Trigonal TaRe3S4Te4 from first principles

This crystal was modelled from MoRe3S4Te4 (R3m; itself made from ReSTe by substitution) by replacing Mo by Ta.

Structure relaxed by r2SCAN in our DFT code. Relaxed separately: PBEsol (VASP), the machine-learned potential PET-MAD-S 1.6 and LDA (our DFT code).

Computing times, on virtual CPUs of a shared Intel Xeon (Granite Rapids) server
Method | k-points | One run
r2SCAN (our DFT code) | 5×5×5 | 3.2 min on 1 CPU
r2SCAN (VASP) | 5×5×5 | not given
PBEsol (VASP) | 5×5×5 | not given
LDA (our DFT code) | 5×5×5 | 33 s on 1 CPU
r2SCAN+SOC (our DFT code) | 5×5×5 | 6.7 min on 2 CPUs
PET-MAD-S 1.6 | n/a | under 1 s on 1 CPU
One run is the wall time to compute the 12-atom cell from scratch, at fixed geometry with those k-points, plus any analysis of its bands, orbitals and charges, which differs between methods.

The density of states is a broadened average over interpolated bands, and can be 20% or more from the value at the Fermi level itself. The formation energy's elemental references include the S8 molecule.

Formation energy (eV/atom): r2SCAN gives −0.551, PBEsol gives −0.503, PET-MAD-S 1.6 gives −0.577, LDA gives −0.571
Volume per atom (Å³): r2SCAN gives 22.35, PBEsol gives 21.56, PET-MAD-S 1.6 gives 22.03, LDA gives 21.04
Bulk modulus (GPa): PET-MAD-S 1.6 gives 66
Density of states within 0.4 eV of E_F (states/eV per atom): r2SCAN gives 0.39, PBEsol gives 0.40, LDA gives 0.40

It has no band gap in r2SCAN, and the states at the Fermi level are mainly Te p and Re d.

At 0 K, PET-MAD-S 1.6 finds no imaginary vibration at the zone centre.

The crystal is trigonal (R3m). Its primitive cell in POSCAR format:
TaRe3S4Te4
1.0
3.5493 -2.0492 -6.1448
-3.5493 -2.0492 -6.1448
0 4.0984 -6.1448
S Ta Te Re
4 1 4 3
Direct
0.6111 0.134 0.134
0.134 0.6111 0.134
0.134 0.134 0.6111
0.1258 0.1258 0.1258
0.9058 0.9058 0.9058
0.6302 0.6302 0.6302
0.6223 0.6223 0.1142
0.6223 0.1142 0.6223
0.1142 0.6223 0.6223
0.2937 0.9034 0.9034
0.9034 0.2937 0.9034
0.9034 0.9034 0.2937